Relaxed structures: LaGa2Al2

In LaGa2Al2, every Ga atom was replaced by Si, Ge or In. Each began in the structure of LaGa2Al2, and the atoms and the lattice relaxed within its symmetry.

LaGa2Al2 (I4/mmm), relaxed in r2SCAN (our DFT code):
{"group": "I4/mmm", "cell": {"a": 4.256, "c": 11.198}, "sites": [["Al", "4d", 0, 0.5, 0.25], ["Ga", "4e", 0, 0, 0.3861], ["La", "2a", 0, 0, 0]]}

LaGa2Al2 (I4/mmm), relaxed in vdW-DF3-opt2 (Quantum ESPRESSO):
{"group": "I4/mmm", "cell": {"a": 4.239, "c": 11.249}, "sites": [["Al", "4d", 0, 0.5, 0.25], ["Ga", "4e", 0, 0, 0.3873], ["La", "2a", 0, 0, 0]]}

LaSi2Al2 (I4/mmm), relaxed in vdW-DF3-opt2 (Quantum ESPRESSO):
{"group": "I4/mmm", "cell": {"a": 4.138, "c": 11.238}, "sites": [["Al", "4d", 0, 0.5, 0.25], ["La", "2a", 0, 0, 0], ["Si", "4e", 0, 0, 0.3873]]}

LaGe2Al2 (I4/mmm), relaxed in r2SCAN (our DFT code):
{"group": "I4/mmm", "cell": {"a": 4.102, "c": 12.252}, "sites": [["Al", "4d", 0, 0.5, 0.25], ["Ge", "4e", 0, 0, 0.3781], ["La", "2a", 0, 0, 0]]}

LaGe2Al2 (I4/mmm), relaxed in PBEsol (our DFT code):
{"group": "I4/mmm", "cell": {"a": 4.111, "c": 11.825}, "sites": [["Al", "4d", 0, 0.5, 0.25], ["Ge", "4e", 0, 0, 0.3846], ["La", "2a", 0, 0, 0]]}

LaGe2Al2 (I4/mmm), relaxed in vdW-DF3-opt2 (Quantum ESPRESSO):
{"group": "I4/mmm", "cell": {"a": 4.116, "c": 12.053}, "sites": [["Al", "4d", 0, 0.5, 0.25], ["Ge", "4e", 0, 0, 0.3832], ["La", "2a", 0, 0, 0]]}

LaIn2Al2 (I4/mmm), unstable to distortion according to a learned potential, relaxed in PBEsol (our DFT code):
{"group": "I4/mmm", "cell": {"a": 4.467, "c": 11.858}, "sites": [["Al", "4d", 0, 0.5, 0.25], ["In", "4e", 0, 0, 0.3839], ["La", "2a", 0, 0, 0]]}

LaIn2Al2 (I4/mmm), unstable to distortion according to a learned potential, relaxed in vdW-DF3-opt2 (Quantum ESPRESSO):
{"group": "I4/mmm", "cell": {"a": 4.496, "c": 11.985}, "sites": [["Al", "4d", 0, 0.5, 0.25], ["In", "4e", 0, 0, 0.384], ["La", "2a", 0, 0, 0]]}

LaSi2Al2 (I4/mmm), held on the lattice of LaGa2Al2, relaxed in r2SCAN (our DFT code):
{"group": "I4/mmm", "cell": {"a": 4.256, "c": 11.198}, "sites": [["Al", "4d", 0, 0.5, 0.25], ["La", "2a", 0, 0, 0], ["Si", "4e", 0, 0, 0.38]]}

LaSi2Al2 (I4/mmm), held on the lattice of LaGa2Al2, relaxed in PBEsol (our DFT code):
{"group": "I4/mmm", "cell": {"a": 4.216, "c": 11.164}, "sites": [["Al", "4d", 0, 0.5, 0.25], ["La", "2a", 0, 0, 0], ["Si", "4e", 0, 0, 0.3862]]}

LaSi2Al2 (I4/mmm), held on the lattice of LaGa2Al2, relaxed in vdW-DF3-opt2 (Quantum ESPRESSO):
{"group": "I4/mmm", "cell": {"a": 4.239, "c": 11.249}, "sites": [["Al", "4d", 0, 0.5, 0.25], ["La", "2a", 0, 0, 0], ["Si", "4e", 0, 0, 0.3852]]}
